Relaxed structures: GaAl7N4P4

One point defect at a time was put into GaAl7N4P4: N vacancy (site 1 of 4); Ga-on-Al antisite (site 1 of 7); P vacancy (site 4 of 4). The perfect cell has 48 atoms. Its lattice was held, and the atoms relaxed.

GaAl7N4P4 (Cm), relaxed in r2SCAN (VASP):
{"group": "Cm", "cell": {"a": 5.999, "b": 3.463, "c": 23.249, "beta": 94.93}, "sites": [["Al", "2a", 0.1275, 0.5, 0.8837], ["Al", "2a", 0.1282, 0, 0.3833], ["Al", "2a", 0.2461, 0.5, 0.2385], ["Al", "2a", 0.2595, 0, 0.7793], ["Al", "2a", 0.3641, 0, 0.0935], ["Al", "2a", 0.3783, 0.5, 0.6347], ["Al", "2a", 0.4958, 0.5, 0.9887], ["Ga", "2a", 0.4977, 0, 0.4902], ["N", "2a", 0.1005, 0.5, 0.8023], ["N", "2a", 0.3368, 0, 0.0117], ["N", "2a", 0.4687, 0.5, 0.9073], ["N", "2a", 0.4688, 0, 0.4051], ["P", "2a", 0.0941, 0, 0.2822], ["P", "2a", 0.2122, 0.5, 0.1377], ["P", "2a", 0.2261, 0, 0.6782], ["P", "2a", 0.3455, 0.5, 0.5336]]}

GaAl7N4P4 (Cm), relaxed in PBEsol (VASP):
{"group": "Cm", "cell": {"a": 5.976, "b": 3.45, "c": 23.349, "beta": 94.89}, "sites": [["Al", "2a", 0.1276, 0, 0.3839], ["Al", "2a", 0.1281, 0.5, 0.884], ["Al", "2a", 0.2466, 0.5, 0.2379], ["Al", "2a", 0.2605, 0, 0.7801], ["Al", "2a", 0.3634, 0, 0.0924], ["Al", "2a", 0.379, 0.5, 0.6346], ["Al", "2a", 0.4958, 0.5, 0.9883], ["Ga", "2a", 0.4962, 0, 0.4896], ["N", "2a", 0.1013, 0.5, 0.8025], ["N", "2a", 0.3366, 0, 0.011], ["N", "2a", 0.4679, 0, 0.4052], ["N", "2a", 0.469, 0.5, 0.907], ["P", "2a", 0.095, 0, 0.283], ["P", "2a", 0.2118, 0.5, 0.1378], ["P", "2a", 0.2272, 0, 0.6791], ["P", "2a", 0.3442, 0.5, 0.5337]]}

A neutral N vacancy (site 1 of 4) in GaAl7N4P4 (Cm), 48-atom cell, spin-polarized, relaxed in r2SCAN (VASP):
47
Lattice="-5.1952 -2.9994 0 5.1952 -2.9994 0 1.7317 0.9998 23.1625" pbc="T T T"
N 0.003 -3.998 0.288
N 1.734 -0.998 0.288
Al -1.73 -0.999 1.715
Al 0.003 -3.998 2.195
Al 1.734 -0.998 2.195
P 3.466 -2.106 3.121
P -3.368 -1.945 3.123
P -0.091 -1.944 3.121
Al -3.445 -1.989 5.468
Al -0.019 -1.989 5.467
Al 3.463 -2.021 5.467
P -1.732 -3.014 6.503
P 1.719 -2.992 6.503
P 0.011 0.006 6.503
Al -1.734 -3.004 8.857
Al 1.727 -2.999 8.857
Al 0 0 8.857
N -0.003 -4.001 9.375
N -1.735 -1.001 9.368
N 1.729 -1.001 9.375
Ga -1.738 -1.003 11.348
Ga -0.005 -4.003 11.353
Ga 1.726 -1.002 11.353
P -3.467 -2.002 12.368
P -0.006 -2.002 12.365
P 3.458 -2.004 12.365
Al -3.461 -1.998 14.719
Al -0.001 -2.002 14.716
Al 3.461 -1.999 14.716
P -1.731 -3 15.74
P 1.731 -2.998 15.74
P -0.001 0 15.73
Al -1.73 -2.999 18.09
Al 1.733 -2.998 18.09
Al 0.002 0.001 18.076
N 0.002 -4.002 18.635
N -1.727 -0.997 18.634
N 1.731 -0.997 18.635
Al 0.002 -4.021 20.526
Al -1.709 -0.987 20.525
Al 1.714 -0.987 20.526
N -3.466 -2.001 21.078
N 0.002 -1.993 21.078
N 3.47 -2.001 21.078
Al 0.003 -2.21 22.964
Al -3.278 -1.892 22.964
Al 3.283 -1.892 22.964

A neutral N vacancy (site 1 of 4) in GaAl7N4P4 (Cm), 48-atom cell, spin-polarized, relaxed in PBEsol (VASP):
47
Lattice="-5.175 -2.9878 0 5.175 -2.9878 0 1.725 0.9959 23.2637" pbc="T T T"
N 0.001 -3.983 0.284
N 1.726 -0.996 0.284
Al -1.719 -0.993 1.631
Al 0.003 -3.983 2.191
Al 1.727 -0.993 2.191
P 3.453 -2.133 3.127
P -3.321 -1.917 3.127
P -0.121 -1.919 3.127
Al -3.43 -1.98 5.466
Al -0.02 -1.981 5.465
Al 3.45 -2.015 5.465
P -1.724 -3.003 6.544
P 1.712 -2.979 6.544
P 0.013 0.008 6.544
Al -1.722 -2.989 8.898
Al 1.726 -2.985 8.898
Al 0.005 0.003 8.898
N 0.003 -3.982 9.416
N -1.722 -0.994 9.409
N 1.728 -0.994 9.416
Ga 0.003 -3.982 11.381
Ga -1.722 -0.994 11.376
Ga 1.728 -0.994 11.381
P -3.446 -1.989 12.426
P 0.002 -1.989 12.425
P 3.453 -1.991 12.425
Al -3.452 -1.993 14.784
Al -0.005 -1.997 14.782
Al 3.443 -1.994 14.782
P -1.729 -2.991 15.834
P 1.72 -2.99 15.834
P -0.005 -0.003 15.827
Al -1.728 -2.99 18.202
Al 1.722 -2.99 18.202
Al -0.003 -0.002 18.192
N -0.003 -3.987 18.725
N -1.727 -0.997 18.725
N 1.721 -0.997 18.725
Al -0.002 -4.007 20.632
Al -1.709 -0.987 20.632
Al 1.704 -0.986 20.632
N -3.456 -1.995 21.164
N -0.002 -1.989 21.162
N 3.452 -1.995 21.162
Al 0.001 -2.198 23.06
Al -3.274 -1.89 23.063
Al 3.272 -1.888 23.06

A neutral Ga-on-Al antisite (site 1 of 7) in GaAl7N4P4 (Cm), 48-atom cell, relaxed in r2SCAN (VASP):
48
Lattice="-5.1952 -2.9994 0 5.1952 -2.9994 0 1.7317 0.9998 23.1625" pbc="T T T"
N 0.002 -3.924 0.287
N -1.795 -1.036 0.287
N 1.798 -1.036 0.287
Al 0.002 -3.985 2.174
Al -1.742 -1.005 2.174
Al 1.745 -1.005 2.174
P -3.47 -2.004 3.199
P 0.002 -1.989 3.198
P 3.473 -2.004 3.198
Al -3.466 -2.001 5.529
Al 0 -1.996 5.528
Al 3.467 -2.001 5.528
P -1.731 -2.999 6.541
P 1.732 -2.999 6.541
P 0 0 6.549
Al -1.733 -3.001 8.882
Al 1.73 -3 8.882
Al -0.002 -0.001 8.887
N -0.002 -4 9.385
N -1.734 -1.001 9.385
N 1.73 -1.001 9.385
Ga -0.005 -4.001 11.355
Ga -1.737 -1.003 11.355
Ga 1.728 -1.003 11.355
P -3.468 -2.002 12.36
P -0.004 -2.002 12.361
P 3.459 -2.002 12.361
Al -3.464 -2 14.699
Al 0 -2 14.7
Al 3.463 -2 14.7
P -1.732 -2.999 15.705
P 1.732 -3 15.705
P 0 0 15.705
Al -1.73 -2.999 18.044
Al 1.733 -2.999 18.044
Al 0.002 0.001 18.044
N -0.001 -3.997 18.574
N -1.728 -0.997 18.574
N 1.733 -1.002 18.574
Al -0.005 -3.994 20.459
Al -1.723 -0.995 20.459
Al 1.733 -1.007 20.459
N -3.462 -1.999 20.964
N 0.002 -1.999 21.008
N 3.465 -1.999 21.008
Ga -3.463 -1.999 22.908
Al 0.002 -1.999 22.899
Al 3.465 -1.999 22.899

A neutral Ga-on-Al antisite (site 1 of 7) in GaAl7N4P4 (Cm), 48-atom cell, relaxed in PBEsol (VASP):
48
Lattice="-5.175 -2.9878 0 5.175 -2.9878 0 1.725 0.9959 23.2637" pbc="T T T"
N 0.001 -3.916 0.272
N -1.779 -1.027 0.272
N 1.785 -1.029 0.272
Al 0.004 -3.97 2.164
Al -1.729 -0.998 2.164
Al 1.739 -1 2.164
P -3.452 -1.993 3.214
P 0.005 -1.981 3.216
P 3.462 -1.993 3.216
Al -3.456 -1.995 5.542
Al -0.003 -1.99 5.544
Al 3.45 -1.995 5.544
P -1.728 -2.989 6.586
P 1.722 -2.99 6.586
P -0.003 -0.001 6.594
Al -1.723 -2.987 8.932
Al 1.727 -2.987 8.932
Al 0.002 0.001 8.936
N 0.002 -3.982 9.427
N -1.723 -0.995 9.427
N 1.728 -0.995 9.427
Ga 0.002 -3.982 11.391
Ga -1.723 -0.995 11.391
Ga 1.728 -0.996 11.391
P -3.448 -1.991 12.413
P 0.003 -1.99 12.415
P 3.453 -1.991 12.415
Al -3.455 -1.995 14.757
Al -0.005 -1.994 14.759
Al 3.445 -1.995 14.759
P -1.73 -2.99 15.79
P 1.72 -2.991 15.79
P -0.004 -0.002 15.79
Al -1.728 -2.989 18.137
Al 1.722 -2.99 18.137
Al -0.002 -0.001 18.137
N -0.005 -3.984 18.658
N -1.726 -0.997 18.658
N 1.722 -1 18.658
Al -0.008 -3.98 20.554
Al -1.72 -0.993 20.554
Al 1.724 -1.004 20.554
N -3.45 -1.992 21.058
N -0.001 -1.992 21.096
N 3.449 -1.992 21.096
Ga -3.448 -1.991 23.001
Al 0.002 -1.991 22.993
Al 3.452 -1.99 22.993

A neutral P vacancy (site 4 of 4) in GaAl7N4P4 (Cm), 48-atom cell, spin-polarized, relaxed in r2SCAN (VASP):
47
Lattice="-5.1952 -2.9994 0 5.1952 -2.9994 0 1.7317 0.9998 23.1625" pbc="T T T"
N 0 -3.999 0.262
N -1.732 -1 0.262
N 1.732 -1 0.264
Al 0 -3.999 2.161
Al -1.732 -1 2.161
Al 1.732 -1 2.163
P -3.463 -1.999 3.189
P 0 -2 3.189
P 3.464 -2 3.189
Al 1.731 -4.998 5.532
Al 0.001 -1.999 5.531
Al 3.464 -2.001 5.532
P -1.732 -2.999 6.547
P 1.732 -2.999 6.55
P 0 0 6.55
Al -1.732 -3 8.897
Al 1.731 -3 8.901
Al 0 0 8.901
N 0.001 -4.001 9.404
N 3.463 -3.997 9.404
N 1.73 -1.001 9.404
Ga -0.017 -3.991 11.381
Ga -1.733 -1.018 11.381
Ga 1.749 -0.99 11.381
P 1.723 -4.994 12.403
P 0.009 -1.995 12.4
P 3.463 -2.01 12.403
Al -3.169 -2.169 14.739
Al -0.292 -2.168 14.736
Al 3.464 -1.66 14.739
P 1.732 -2.999 15.643
P 0.001 0 15.643
Al -1.732 -3 17.998
Al 1.732 -2.999 18.022
Al 0 0 18.022
N 0.015 -4.008 18.554
N 3.463 -3.982 18.554
N 1.717 -1.008 18.554
Al 0.001 -4 20.449
Al 3.463 -3.998 20.449
Al 1.731 -1 20.449
N -3.46 -2.001 20.997
N -0.003 -2.001 20.997
N 3.464 -1.996 20.997
Al -3.462 -2 22.888
Al -0.001 -2 22.888
Al 3.464 -1.998 22.888

A neutral P vacancy (site 4 of 4) in GaAl7N4P4 (Cm), 48-atom cell, spin-polarized, relaxed in PBEsol (VASP):
47
Lattice="-5.175 -2.9878 0 5.175 -2.9878 0 1.725 0.9959 23.2637" pbc="T T T"
N 0.001 -3.983 0.237
N -1.724 -0.995 0.237
N 1.727 -0.995 0.24
Al 0.002 -3.982 2.135
Al -1.723 -0.995 2.135
Al 1.728 -0.994 2.137
P 1.728 -4.977 3.203
P 0.003 -1.99 3.202
P 3.454 -1.991 3.203
Al 1.721 -4.978 5.543
Al 0.002 -1.991 5.542
Al 3.45 -1.996 5.543
P -1.726 -2.988 6.595
P 1.724 -2.988 6.606
P -0.001 -0.001 6.606
Al -1.722 -2.986 8.958
Al 1.728 -2.986 8.971
Al 0.003 0.002 8.971
N 0.001 -3.981 9.458
N -1.722 -0.997 9.458
N 1.73 -0.993 9.458
Ga -0.014 -3.966 11.432
Ga -1.717 -1.017 11.432
Ga 1.753 -0.98 11.432
P 1.718 -4.966 12.492
P 0.023 -1.979 12.496
P 3.458 -2.005 12.492
Al -3.137 -2.194 14.851
Al -0.32 -2.177 14.852
Al 3.431 -1.619 14.851
P 1.72 -3.002 15.726
P 5.16 -2.985 15.726
Al -1.73 -2.991 18.04
Al 1.721 -2.991 18.104
Al 5.17 -2.989 18.104
N 0.007 -3.993 18.619
N 3.446 -3.973 18.619
N 1.71 -1.005 18.618
Al -0.005 -3.983 20.521
Al -1.727 -1.001 20.521
Al 1.726 -0.995 20.52
N -3.449 -1.994 21.068
N -0.004 -1.994 21.068
N 3.448 -1.99 21.068
Al -3.448 -1.992 22.963
Al 0 -1.992 22.962
Al 3.451 -1.99 22.963
